Relaxed structures: WVN2

Films of WVN2 with (10-10) faces were cut to different thicknesses. Each has the bulk's composition, and bare surfaces. The in-plane lattice was held at the bulk's, and all atoms relaxed.

The (10-10) surface of WVN2 (P-3m1), 4.9 Å film, relaxed in PBE (VASP):
8
Lattice="2.815 0 0 0 5.5399 0 0 0 17.0592" pbc="T T F"
N 0 4.161 6.676
V 1.408 2.908 7.388
W 1.408 5.528 7.387
N 0 1.515 7.856
N 1.408 4.025 9.203
W 0 0.012 9.672
V 0 2.632 9.672
N 1.408 1.379 10.383

The (10-10) surface of WVN2 (P-3m1), 7.3 Å film, relaxed in PBE (VASP):
12
Lattice="2.815 0 0 0 5.5399 0 0 0 19.4947" pbc="T T F"
N 0 4.1 6.685
V 1.408 2.863 7.389
W 1.408 5.481 7.39
N 0 1.459 7.962
N 1.408 4.068 8.979
W 0 0 9.747
V 0 2.77 9.747
N 1.408 1.472 10.515
N 0 4.081 11.533
W 1.408 0.059 12.104
V 1.408 2.677 12.105
N 0 1.44 12.81

The (10-10) surface of WVN2 (P-3m1), 9.7 Å film, relaxed in PBE (VASP):
16
Lattice="2.815 0 0 0 5.5399 0 0 0 21.9301" pbc="T T F"
N 0 4.094 6.677
V 1.408 2.853 7.407
W 1.408 5.459 7.404
N 0 1.452 7.919
N 1.408 4.054 8.974
W 0 0.004 9.739
V 0 2.755 9.745
N 1.408 1.44 10.559
N 0 4.1 11.372
V 1.408 2.785 12.185
W 1.408 5.536 12.192
N 0 1.486 12.956
N 1.408 4.088 14.011
W 0 0.081 14.527
V 0 2.687 14.523
N 1.408 1.446 15.253
